Relaxed structures: ScGa2

In ScGa2, every Sc atom was replaced by Y, Zr or Hf. Each began in the structure of ScGa2, and the atoms and the lattice relaxed within its symmetry.

ScGa2 (Cmcm), relaxed in PBEsol (our DFT code):
{"group": "Cmcm", "cell": {"a": 4.203, "b": 13.765, "c": 3.7}, "sites": [["Ga", "4c", 0, 0.2646, 0.25], ["Ga", "4c", 0, 0.4312, 0.75], ["Sc", "4c", 0, 0.091, 0.75]]}

ScGa2 (Cmcm), relaxed in LDA (GPAW):
{"group": "Cmcm", "cell": {"a": 4.12, "b": 13.314, "c": 3.757}, "sites": [["Ga", "4c", 0, 0.2629, 0.75], ["Ga", "4c", 0, 0.428, 0.25], ["Sc", "4c", 0, 0.0914, 0.25]]}

ScGa2 (Cmcm), relaxed in BEEF-vdW (VASP):
{"group": "Cmcm", "cell": {"a": 4.279, "b": 14.104, "c": 3.746}, "sites": [["Ga", "4c", 0, 0.2649, 0.75], ["Ga", "4c", 0, 0.4314, 0.25], ["Sc", "4c", 0, 0.0904, 0.25]]}

YGa2 (Cmcm), unstable to distortion according to a learned potential, relaxed in PBEsol (our DFT code):
{"group": "Cmcm", "cell": {"a": 4.535, "b": 14.2, "c": 3.837}, "sites": [["Ga", "4c", 0, 0.2693, 0.75], ["Ga", "4c", 0, 0.4329, 0.25], ["Y", "4c", 0, 0.0967, 0.25]]}

YGa2 (Cmcm), unstable to distortion according to a learned potential, relaxed in BEEF-vdW (VASP):
{"group": "Cmcm", "cell": {"a": 4.601, "b": 14.645, "c": 3.893}, "sites": [["Ga", "4c", 0, 0.2687, 0.25], ["Ga", "4c", 0, 0.4334, 0.75], ["Y", "4c", 0, 0.0958, 0.75]]}

YGa2 (Cmcm), unstable to distortion according to a learned potential, relaxed in HSE06 (our DFT code):
{"group": "Cmcm", "cell": {"a": 4.583, "b": 14.429, "c": 3.887}, "sites": [["Ga", "4c", 0, 0.2696, 0.25], ["Ga", "4c", 0, 0.4328, 0.75], ["Y", "4c", 0, 0.096, 0.75]]}

ZrGa2 (Cmcm), relaxed in PBEsol (our DFT code):
{"group": "Cmcm", "cell": {"a": 4.005, "b": 14.162, "c": 3.782}, "sites": [["Ga", "4c", 0, 0.2533, 0.25], ["Ga", "4c", 0, 0.4339, 0.75], ["Zr", "4c", 0, 0.0912, 0.75]]}

ZrGa2 (Cmcm), relaxed in BEEF-vdW (VASP):
{"group": "Cmcm", "cell": {"a": 4.075, "b": 14.394, "c": 3.835}, "sites": [["Ga", "4c", 0, 0.2531, 0.25], ["Ga", "4c", 0, 0.4336, 0.75], ["Zr", "4c", 0, 0.0907, 0.75]]}

ZrGa2 (Cmcm), relaxed in HSE06 (our DFT code):
{"group": "Cmcm", "cell": {"a": 4.043, "b": 14.334, "c": 3.802}, "sites": [["Ga", "4c", 0, 0.2532, 0.25], ["Ga", "4c", 0, 0.4348, 0.75], ["Zr", "4c", 0, 0.0906, 0.75]]}

HfGa2 (Cmcm), relaxed in PBEsol (our DFT code):
{"group": "Cmcm", "cell": {"a": 3.986, "b": 13.953, "c": 3.756}, "sites": [["Ga", "4c", 0, 0.2531, 0.25], ["Ga", "4c", 0, 0.4332, 0.75], ["Hf", "4c", 0, 0.0903, 0.75]]}

HfGa2 (Cmcm), relaxed in LDA (GPAW):
{"group": "Cmcm", "cell": {"a": 3.958, "b": 13.831, "c": 3.728}, "sites": [["Ga", "4c", 0, 0.2531, 0.25], ["Ga", "4c", 0, 0.4322, 0.75], ["Hf", "4c", 0, 0.0902, 0.75]]}

HfGa2 (Cmcm), relaxed in BEEF-vdW (VASP):
{"group": "Cmcm", "cell": {"a": 4.055, "b": 14.165, "c": 3.807}, "sites": [["Ga", "4c", 0, 0.2531, 0.25], ["Ga", "4c", 0, 0.4331, 0.75], ["Hf", "4c", 0, 0.0899, 0.75]]}

HfGa2 (Cmcm), relaxed in HSE06 (our DFT code):
{"group": "Cmcm", "cell": {"a": 4.027, "b": 14.14, "c": 3.786}, "sites": [["Ga", "4c", 0, 0.2531, 0.25], ["Ga", "4c", 0, 0.4342, 0.75], ["Hf", "4c", 0, 0.0901, 0.75]]}

YGa2 (Cmcm), held on the lattice of ScGa2, relaxed in PBEsol (our DFT code):
{"group": "Cmcm", "cell": {"a": 4.204, "b": 13.768, "c": 3.699}, "sites": [["Ga", "4c", 0, 0.266, 0.25], ["Ga", "4c", 0, 0.43, 0.75], ["Y", "4c", 0, 0.0955, 0.75]]}

YGa2 (Cmcm), held on the lattice of ScGa2, relaxed in BEEF-vdW (VASP):
{"group": "Cmcm", "cell": {"a": 4.28, "b": 14.106, "c": 3.745}, "sites": [["Ga", "4c", 0, 0.266, 0.75], ["Ga", "4c", 0, 0.4312, 0.25], ["Y", "4c", 0, 0.0952, 0.25]]}

YGa2 (Cmcm), held on the lattice of ScGa2, relaxed in r2SCAN (our DFT code):
{"group": "Cmcm", "cell": {"a": 4.214, "b": 14.01, "c": 3.724}, "sites": [["Ga", "4c", 0, 0.2665, 0.75], ["Ga", "4c", 0, 0.4328, 0.25], ["Y", "4c", 0, 0.0957, 0.25]]}

YGa2 (Cmcm), held on the lattice of ScGa2, relaxed in HSE06 (our DFT code):
{"group": "Cmcm", "cell": {"a": 4.237, "b": 14.065, "c": 3.731}, "sites": [["Ga", "4c", 0, 0.267, 0.75], ["Ga", "4c", 0, 0.4313, 0.25], ["Y", "4c", 0, 0.0949, 0.25]]}
